Relaxed structures: U2PdS4

In U2PdS4, one Pd atom in 4 was replaced by Cu or Pt. All runs used one cell of 28 atoms, in which the atoms and the lattice relaxed.

U2PdS4 (Fdd2), spin-polarized, relaxed in HSE06:
{"group": "Fdd2", "cell": {"a": 10.739, "b": 13.211, "c": 8.438}, "sites": [["Pd", "8a", 0, 0, 0.995], ["S", "16b", 0.028, 0.3749, 0.8945], ["S", "16b", 0.0811, 0.3588, 0.3106], ["U", "16b", 0.0445, 0.2762, 0.6062]]}

Cu substituting for Pd in U2PdS4 (Fdd2), 1 in 4, spin-polarized, relaxed in PBEsol:
28
Lattice="0 0 8.0541 -5.2045 6.5089 0 -5.1894 -6.4967 0" pbc="T T T"
Pd 0 0 0
S -5.516 -1.651 0.771
S -4.878 1.663 0.771
U -3.146 -0.339 1.164
U -7.248 0.351 1.164
S -4.364 -4.735 1.588
S -6.03 4.747 1.588
Pd -2.595 -3.248 2.024
S -8.118 -1.596 2.808
S -2.276 1.609 2.808
U -5.715 -2.889 3.138
U -4.679 2.902 3.138
S -3.42 -1.465 3.608
S -6.974 1.478 3.608
Pd -5.197 0.006 4.069
S -4.869 -4.832 4.815
S -5.525 4.845 4.815
U -8.348 -0.341 5.186
U -2.046 0.353 5.186
S -6.106 -1.845 5.61
S -4.288 1.857 5.61
Cu -2.602 3.254 6.23
S -2.936 -1.574 6.825
S -7.457 1.586 6.825
U -4.619 -3.61 7.205
U -5.774 3.622 7.205
S -8.622 -1.497 7.618
S -1.771 1.509 7.618

Pt substituting for Pd in U2PdS4 (Fdd2), 1 in 4, spin-polarized, relaxed in PBEsol:
28
Lattice="0 0 8.0452 -5.1904 6.5256 0 -5.1709 -6.5099 0" pbc="T T T"
Pd 0 0 0.022
S -5.511 -1.658 0.8
S -4.85 1.673 0.8
U -3.133 -0.355 1.159
U -7.229 0.371 1.159
S -4.364 -4.734 1.592
S -5.997 4.749 1.592
Pd -2.585 -3.255 2.029
S -8.092 -1.576 2.793
S -2.269 1.592 2.793
U -5.727 -2.907 3.186
U -4.634 2.922 3.186
S -3.407 -1.477 3.605
S -6.954 1.492 3.605
Pd -5.181 0.008 4.026
S -4.831 -4.853 4.813
S -5.53 4.869 4.813
U -8.314 -0.354 5.179
U -2.047 0.37 5.179
S -5.977 -1.772 5.633
S -4.384 1.788 5.633
Pt -2.595 3.263 5.973
S -2.911 -1.594 6.827
S -7.45 1.61 6.827
U -4.643 -3.608 7.2
U -5.719 3.624 7.2
S -8.579 -1.469 7.625
S -1.782 1.485 7.625
